Relaxed structures: PtPdSe4

Biaxial strain was applied to PtPdSe4 in the (001) plane. Positive strain is tensile. Indices refer to the conventional cell of the ordered crystal (P21/c). The atoms and the rest of the lattice relaxed, so that the only stress is the imposed one.

PtPdSe4 (P21/c), relaxed in rev-vdW-DF2 (VASP):
{"group": "P2_1/c", "cell": {"a": 5.924, "b": 7.792, "c": 5.788, "beta": 90.1}, "sites": [["Pd", "2a", 0, 0, 0], ["Pt", "2d", 0.5, 0, 0.5], ["Se", "4e", 0.1204, 0.5969, 0.889], ["Se", "4e", 0.3806, 0.0958, 0.8864]]}

PtPdSe4 (P21/c), -1% biaxial strain in the (001) plane, relaxed in rev-vdW-DF2 (VASP):
{"group": "P2_1/c", "cell": {"a": 5.864, "b": 7.713, "c": 5.813, "beta": 90.12}, "sites": [["Pd", "2a", 0, 0, 0], ["Pt", "2d", 0.5, 0, 0.5], ["Se", "4e", 0.1187, 0.5987, 0.8886], ["Se", "4e", 0.3819, 0.0975, 0.8859]]}

PtPdSe4 (P21/c), -0.5% biaxial strain in the (001) plane, relaxed in rev-vdW-DF2 (VASP):
{"group": "P2_1/c", "cell": {"a": 5.894, "b": 7.752, "c": 5.8, "beta": 90.11}, "sites": [["Pd", "2a", 0, 0, 0], ["Pt", "2d", 0.5, 0, 0.5], ["Se", "4e", 0.1196, 0.5978, 0.8888], ["Se", "4e", 0.3813, 0.0966, 0.8862]]}

PtPdSe4 (P21/c), +0.5% biaxial strain in the (001) plane, relaxed in rev-vdW-DF2 (VASP):
{"group": "P2_1/c", "cell": {"a": 5.953, "b": 7.83, "c": 5.777, "beta": 90.09}, "sites": [["Pd", "2a", 0, 0, 0], ["Pt", "2d", 0.5, 0, 0.5], ["Se", "4e", 0.1212, 0.5961, 0.8892], ["Se", "4e", 0.38, 0.095, 0.8867]]}

PtPdSe4 (P21/c), +1% biaxial strain in the (001) plane, relaxed in rev-vdW-DF2 (VASP):
{"group": "P2_1/c", "cell": {"a": 5.983, "b": 7.869, "c": 5.766, "beta": 90.08}, "sites": [["Pd", "2a", 0, 0, 0], ["Pt", "2d", 0.5, 0, 0.5], ["Se", "4e", 0.122, 0.5952, 0.8893], ["Se", "4e", 0.3794, 0.0942, 0.887]]}

PtPdSe4 (P21/c), +1% biaxial strain in the (001) plane, other dimensions held, relaxed in rev-vdW-DF2 (VASP):
{"group": "P2_1/c", "cell": {"a": 5.983, "b": 7.869, "c": 5.788, "beta": 90.1}, "sites": [["Pd", "2a", 0, 0, 0], ["Pt", "2d", 0.5, 0, 0.5], ["Se", "4e", 0.122, 0.5947, 0.8887], ["Se", "4e", 0.3794, 0.0936, 0.8862]]}
